Relaxed structures: NdIrSi3

One point defect at a time was put into NdIrSi3: Nd vacancy; Ir interstitial. The perfect cell has 25 atoms. Its lattice was held, and the atoms relaxed.

NdIrSi3 (I4mm), spin-polarized, relaxed in r2SCAN (VASP):
{"group": "I4mm", "cell": {"a": 4.227, "c": 9.85}, "sites": [["Ir", "2a", 0, 0, 0.6545], ["Nd", "2a", 0, 0, 0.9992], ["Si", "2a", 0, 0, 0.4151], ["Si", "4b", 0, 0.5, 0.2646]]}

A neutral Nd vacancy in NdIrSi3 (I4mm), 25-atom cell, spin-polarized, relaxed in PBEsol (our DFT code):
{"group": "I4", "cell": {"a": 9.355, "c": 9.805}, "sites": [["Ir", "2a", 0, 0, 0.1496], ["Ir", "8c", 0.1033, 0.3036, 0.6456], ["Nd", "8c", 0.1011, 0.3004, 0.3012], ["Si", "2a", 0, 0, 0.3884], ["Si", "4b", 0, 0.5, 0.0331], ["Si", "8c", 0.0979, 0.8033, 0.0306], ["Si", "8c", 0.0986, 0.8001, 0.5411], ["Si", "8c", 0.0987, 0.2928, 0.8827]]}

A neutral Nd vacancy in NdIrSi3 (I4mm), 25-atom cell, spin-polarized, relaxed in r2SCAN (VASP):
{"group": "I4", "cell": {"a": 9.453, "c": 9.85}, "sites": [["Ir", "2a", 0, 0, 0.1495], ["Ir", "8c", 0.1032, 0.3038, 0.6447], ["Nd", "8c", 0.1008, 0.3006, 0.3005], ["Si", "2a", 0, 0, 0.3892], ["Si", "4b", 0, 0.5, 0.0334], ["Si", "8c", 0.0967, 0.8041, 0.5432], ["Si", "8c", 0.0976, 0.2906, 0.882], ["Si", "8c", 0.0977, 0.8039, 0.0303]]}
